Relaxed structures: SnSi2

In SnSi2, a fraction x of the Si atoms was replaced by Ge. Every composition used one cell of 6 atoms with 4 of these sites, and the atoms and the lattice relaxed.

SnGe2 (C2/m), relaxed in PBE:
{"group": "C2/m", "cell": {"a": 14.169, "b": 4.287, "c": 6.082, "beta": 115.15}, "sites": [["Ge", "4i", 0.0845, 0.5, 0.1865], ["Ge", "4i", 0.2441, 0.5, 0.108], ["Sn", "4i", 0.0912, 0, 0.4546]]}
